Crystal record: YNiPdAl3 (P63/mmc)

YNiPdAl3 was derived from NdNi2Al3 (P6/mmm) by replacing 50% of the Ni by Pd in an ordered pattern, then replacing Nd by Y.

Structure relaxed by PBEsol in the program VASP. Relaxed separately: the machine-learned potential PET-OMat-S.

Computing times, on virtual CPUs of a shared server
Method | k-points | One run
PBEsol (VASP) | 7×7×4 | 79 s on 12 CPUs
LAK (VASP) | 7×7×4 | 14 min on 4 CPUs
PET-OMat-S | n/a | under 1 s on 1 CPU
One run is the wall time to compute the 12-atom cell from scratch, at fixed geometry with those k-points, plus any analysis of its bands, orbitals and charges, which differs between methods.

The density of states is a broadened average over interpolated bands, and can be 20% or more from the value at the Fermi level itself. The properties listed below are for a state with no moment on Ni.

Property | Method and value
Formation energy (eV/atom) | PBEsol gives −0.745, PET-OMat-S gives −0.728
Volume per atom (Å³) | PBEsol gives 16.41, PET-OMat-S gives 16.87
Bulk modulus (GPa) | PET-OMat-S gives 111
Density of states within 0.4 eV of E_F (states/eV per atom) | PBEsol gives 0.46

It has no band gap in PBEsol.

At 0 K, PET-OMat-S finds no imaginary vibration in a supercell of 48 atoms.

{"space_group": "P63/mmc (No. 194)", "abc_angstrom": [5.285, 5.285, 8.143], "angles": [90, 90, 120], "sites": [["Al", "6g", 0, 0.5, 0], ["Pd", "2c", 0.3333, 0.6667, 0.25], ["Ni", "2d", 0.6667, 0.3333, 0.25], ["Y", "2b", 0, 0, 0.25]]}